Crystal record: Ti4TaAl5 (P2/m)

The starting structure is that of TiAl (P4/mmm), with 1/5 of the Ti replaced by Ta in one ordered arrangement.

Our DFT code relaxed the cell in r2SCAN, with our DFT code's soft PAW datasets, plane waves to 500 eV, Gaussian smearing of 0.1 eV. That geometry also served for the hybrid HSE06 (our DFT code). A copy was also relaxed with PBEsol (our DFT code) and the machine-learned potential PET-OMat-S.

Computing times, on virtual CPUs of a shared AMD EPYC server
Method | k-points | One run
r2SCAN (our DFT code) | 5×12×4 | 57 s on 1 CPU
r2SCAN (VASP) | 5×12×4 | not given
PBEsol (our DFT code) | 5×12×4 | 44 s on 1 CPU
v2-sregTM (VASP) | 5×12×4 | not given
r2SCAN+SOC (our DFT code) | 5×12×4 | 49 s on 2 CPUs
HSE06 (our DFT code) | 5×11×4 | 68 s on 4 CPUs
PET-OMat-S | n/a | under 1 s on 1 CPU
One run is the wall time to compute the 10-atom cell from scratch, at fixed geometry with those k-points, plus any analysis of its bands, orbitals and charges, which differs between methods.

HSE06 tends to make a metal's bands too wide and its moments too large, so a GGA is often nearer to measurement. The density of states is a broadened average over interpolated bands, and can be 20% or more from the value at the Fermi level itself.

data_Ti4TaAl5
_symmetry_space_group_name_H-M 'P2/m'
_symmetry_Int_Tables_number 10
_cell_length_a 6.944
_cell_length_b 2.817
_cell_length_c 8.628
_cell_angle_alpha 90
_cell_angle_beta 106.97
_cell_angle_gamma 90
loop_
_atom_site_label
_atom_site_fract_x
_atom_site_fract_y
_atom_site_fract_z
Al1 0.1994 0 0.1013
Al2 0.5992 0 0.3009
Al3 0 0 0.5
Ti1 0.1005 0.5 0.7999
Ti2 0.2999 0.5 0.4008
Ta1 0.5 0.5 0

At 0 K, PBEsol finds no imaginary vibration at the zone centre.

Property | r2SCAN | HSE06 | PBEsol | PET-OMat-S
Formation energy (eV/atom) | −0.425 | n/a | −0.381 | −0.379
Volume per atom (Å³) | 16.14 | n/a | 15.88 | 16.33
Bulk modulus (GPa) | n/a | n/a | 130 | 119
Density of states at E_F (states/eV per atom) | 0.71 | 0.51 | 0.81 | n/a
Shear modulus (GPa) | n/a | n/a | 74 | 65
Debye temperature from elasticity (K) | n/a | n/a | 491 | 464
Highest phonon at Γ (cm⁻¹) | n/a | n/a | 332 | 318

It has no band gap in r2SCAN, and the states at the Fermi level are mainly Ti d. It has none in HSE06 either. The force field EAM disagrees on the volume per atom, giving 17.50 Å³.